Crystal record: Nb3CN2 (P6322)

Nb3CN2 was derived from NbN (P63/mmc) by replacing 33.3% of the N by C in an ordered pattern.

How was it computed?
The geometry is from PBEsol (Quantum ESPRESSO, 40 Ry cutoff) under symmetry constraints. Values from the machine-learned potential PET-OMAD-S follow a separate relaxation.

Computing times, on virtual CPUs of a shared server
Method | k-points | One run
PBEsol (Quantum ESPRESSO) | 8×8×6 | 1.8 min on 4 CPUs
SCAN (VASP) | 8×8×6 | not given
PET-OMAD-S | n/a | under 1 s on 1 CPU
One run is the wall time to compute the 12-atom cell from scratch, at fixed geometry with those k-points, plus any analysis of its bands, orbitals and charges, which differs between methods.

The density of states is a broadened average over interpolated bands, and can be 20% or more from the value at the Fermi level itself. The formation energy's elemental references include diamond-cubic C.

Where are the atoms?
The crystal is hexagonal, P6322 (No. 182), with a = 5.188 Å, c = 5.444 Å. Its sites are C 2d (2/3, 1/3, 1/4); N 2b (0, 0, 1/4), 2c (1/3, 2/3, 1/4); Nb 6g (0, 0.6661, 0).

What is known of its stability?
At 0 K, PET-OMAD-S finds no imaginary vibration at the zone centre. Its PBEsol energy of mixing from NbN and NbC in the P63/mmc structure is −21 meV/atom.

What does the calculation predict?
Property | Method and value
Formation energy (eV/atom) | PBEsol gives −1.105, PET-OMAD-S gives −1.113
Volume per atom (Å³) | PBEsol gives 10.57, PET-OMAD-S gives 10.58
Bulk modulus (GPa) | PET-OMAD-S gives 299
Density of states within 0.4 eV of E_F (states/eV per atom) | PBEsol gives 0.34

It has no band gap in PBEsol, and the states at the Fermi level are mainly Nb d.